Relaxed structures: HfZr2SiO8

Hydrostatic pressure was applied to HfZr2SiO8. The atoms and the lattice relaxed at each pressure.

HfZr2SiO8 (I-42m), relaxed in OFR2 (VASP):
{"group": "I-42m", "cell": {"a": 4.943, "c": 10.369}, "sites": [["Hf", "2a", 0, 0, 0], ["O", "8i", 0.1892, 0.1892, 0.8404], ["O", "8i", 0.204, 0.204, 0.5845], ["Si", "2b", 0, 0, 0.5], ["Zr", "4d", 0, 0.5, 0.25]]}

HfZr2SiO8 (I-42m), relaxed in CAM-B3LYP (our DFT code):
{"group": "I-42m", "cell": {"a": 4.957, "c": 10.434}, "sites": [["Hf", "2a", 0, 0, 0], ["O", "8i", 0.1887, 0.1887, 0.8387], ["O", "8i", 0.2014, 0.2014, 0.5832], ["Si", "2b", 0, 0, 0.5], ["Zr", "4d", 0, 0.5, 0.25]]}

HfZr2SiO8 (I-42m), relaxed in HSE06 (our DFT code):
{"group": "I-42m", "cell": {"a": 4.945, "c": 10.409}, "sites": [["Hf", "2a", 0, 0, 0], ["O", "8i", 0.1894, 0.1894, 0.839], ["O", "8i", 0.2022, 0.2022, 0.5836], ["Si", "2b", 0, 0, 0.5], ["Zr", "4d", 0, 0.5, 0.25]]}

HfZr2SiO8 (I-42m), at 5 GPa, relaxed in r2SCAN (our DFT code):
{"group": "I-42m", "cell": {"a": 4.927, "c": 10.337}, "sites": [["Hf", "2a", 0, 0, 0], ["O", "8i", 0.1895, 0.1895, 0.8401], ["O", "8i", 0.2022, 0.2022, 0.5844], ["Si", "2b", 0, 0, 0.5], ["Zr", "4d", 0, 0.5, 0.25]]}

HfZr2SiO8 (I-42m), at 5 GPa, relaxed in PBEsol (our DFT code):
{"group": "I-42m", "cell": {"a": 4.913, "c": 10.286}, "sites": [["Hf", "2a", 0, 0, 0], ["O", "8i", 0.1908, 0.1908, 0.8408], ["O", "8i", 0.2035, 0.2035, 0.5855], ["Si", "2b", 0, 0, 0.5], ["Zr", "4d", 0, 0.5, 0.25]]}

HfZr2SiO8 (I-42m), at 5 GPa, relaxed in CAM-B3LYP (our DFT code):
{"group": "I-42m", "cell": {"a": 4.928, "c": 10.344}, "sites": [["Hf", "2a", 0, 0, 0], ["O", "8i", 0.1894, 0.1894, 0.8395], ["O", "8i", 0.2014, 0.2014, 0.5841], ["Si", "2b", 0, 0, 0.5], ["Zr", "4d", 0, 0.5, 0.25]]}

HfZr2SiO8 (I-42m), at 5 GPa, relaxed in HSE06 (our DFT code):
{"group": "I-42m", "cell": {"a": 4.916, "c": 10.318}, "sites": [["Hf", "2a", 0, 0, 0], ["O", "8i", 0.1902, 0.1902, 0.8399], ["O", "8i", 0.2023, 0.2023, 0.5846], ["Si", "2b", 0, 0, 0.5], ["Zr", "4d", 0, 0.5, 0.25]]}

HfZr2SiO8 (I-42m), at 10 GPa, relaxed in r2SCAN (our DFT code):
{"group": "I-42m", "cell": {"a": 4.899, "c": 10.257}, "sites": [["Hf", "2a", 0, 0, 0], ["O", "8i", 0.1903, 0.1903, 0.8409], ["O", "8i", 0.2023, 0.2023, 0.5852], ["Si", "2b", 0, 0, 0.5], ["Zr", "4d", 0, 0.5, 0.25]]}

HfZr2SiO8 (I-42m), at 10 GPa, relaxed in PBEsol (our DFT code):
{"group": "I-42m", "cell": {"a": 4.885, "c": 10.205}, "sites": [["Hf", "2a", 0, 0, 0], ["O", "8i", 0.1918, 0.1918, 0.8416], ["O", "8i", 0.2036, 0.2036, 0.5864], ["Si", "2b", 0, 0, 0.5], ["Zr", "4d", 0, 0.5, 0.25]]}

HfZr2SiO8 (I-42m), at 10 GPa, relaxed in CAM-B3LYP (our DFT code):
{"group": "I-42m", "cell": {"a": 4.901, "c": 10.264}, "sites": [["Hf", "2a", 0, 0, 0], ["O", "8i", 0.1902, 0.1902, 0.8403], ["O", "8i", 0.2015, 0.2015, 0.5849], ["Si", "2b", 0, 0, 0.5], ["Zr", "4d", 0, 0.5, 0.25]]}

HfZr2SiO8 (I-42m), at 10 GPa, relaxed in HSE06 (our DFT code):
{"group": "I-42m", "cell": {"a": 4.889, "c": 10.237}, "sites": [["Hf", "2a", 0, 0, 0], ["O", "8i", 0.191, 0.191, 0.8407], ["O", "8i", 0.2024, 0.2024, 0.5854], ["Si", "2b", 0, 0, 0.5], ["Zr", "4d", 0, 0.5, 0.25]]}

HfZr2SiO8 (I-42m), at 15 GPa, relaxed in r2SCAN (our DFT code):
{"group": "I-42m", "cell": {"a": 4.874, "c": 10.185}, "sites": [["Hf", "2a", 0, 0, 0], ["O", "8i", 0.1912, 0.1912, 0.8416], ["O", "8i", 0.2024, 0.2024, 0.5859], ["Si", "2b", 0, 0, 0.5], ["Zr", "4d", 0, 0.5, 0.25]]}

HfZr2SiO8 (I-42m), at 15 GPa, relaxed in PBEsol (our DFT code):
{"group": "I-42m", "cell": {"a": 4.858, "c": 10.132}, "sites": [["Hf", "2a", 0, 0, 0], ["O", "8i", 0.1928, 0.1928, 0.8424], ["O", "8i", 0.2037, 0.2037, 0.5872], ["Si", "2b", 0, 0, 0.5], ["Zr", "4d", 0, 0.5, 0.25]]}

HfZr2SiO8 (I-42m), at 15 GPa, relaxed in CAM-B3LYP (our DFT code):
{"group": "I-42m", "cell": {"a": 4.876, "c": 10.192}, "sites": [["Hf", "2a", 0, 0, 0], ["O", "8i", 0.1909, 0.1909, 0.841], ["O", "8i", 0.2017, 0.2017, 0.5857], ["Si", "2b", 0, 0, 0.5], ["Zr", "4d", 0, 0.5, 0.25]]}

HfZr2SiO8 (I-42m), at 15 GPa, relaxed in HSE06 (our DFT code):
{"group": "I-42m", "cell": {"a": 4.863, "c": 10.164}, "sites": [["Hf", "2a", 0, 0, 0], ["O", "8i", 0.1918, 0.1918, 0.8414], ["O", "8i", 0.2025, 0.2025, 0.5862], ["Si", "2b", 0, 0, 0.5], ["Zr", "4d", 0, 0.5, 0.25]]}

HfZr2SiO8 (I-42m), at 20 GPa, relaxed in r2SCAN (our DFT code):
{"group": "I-42m", "cell": {"a": 4.849, "c": 10.119}, "sites": [["Hf", "2a", 0, 0, 0], ["O", "8i", 0.192, 0.192, 0.8423], ["O", "8i", 0.2025, 0.2025, 0.5866], ["Si", "2b", 0, 0, 0.5], ["Zr", "4d", 0, 0.5, 0.25]]}

HfZr2SiO8 (I-42m), at 20 GPa, relaxed in PBEsol (our DFT code):
{"group": "I-42m", "cell": {"a": 4.834, "c": 10.066}, "sites": [["Hf", "2a", 0, 0, 0], ["O", "8i", 0.1938, 0.1938, 0.8432], ["O", "8i", 0.2038, 0.2038, 0.5878], ["Si", "2b", 0, 0, 0.5], ["Zr", "4d", 0, 0.5, 0.25]]}

HfZr2SiO8 (I-42m), at 20 GPa, relaxed in OFR2 (VASP):
{"group": "I-42m", "cell": {"a": 4.836, "c": 10.069}, "sites": [["Hf", "2a", 0, 0, 0], ["O", "8i", 0.1929, 0.1929, 0.8434], ["O", "8i", 0.2044, 0.2044, 0.5876], ["Si", "2b", 0, 0, 0.5], ["Zr", "4d", 0, 0.5, 0.25]]}

HfZr2SiO8 (I-42m), at 20 GPa, relaxed in CAM-B3LYP (our DFT code):
{"group": "I-42m", "cell": {"a": 4.852, "c": 10.126}, "sites": [["Hf", "2a", 0, 0, 0], ["O", "8i", 0.1917, 0.1917, 0.8417], ["O", "8i", 0.2018, 0.2018, 0.5863], ["Si", "2b", 0, 0, 0.5], ["Zr", "4d", 0, 0.5, 0.25]]}

HfZr2SiO8 (I-42m), at 20 GPa, relaxed in HSE06 (our DFT code):
{"group": "I-42m", "cell": {"a": 4.839, "c": 10.097}, "sites": [["Hf", "2a", 0, 0, 0], ["O", "8i", 0.1927, 0.1927, 0.8421], ["O", "8i", 0.2026, 0.2026, 0.5869], ["Si", "2b", 0, 0, 0.5], ["Zr", "4d", 0, 0.5, 0.25]]}
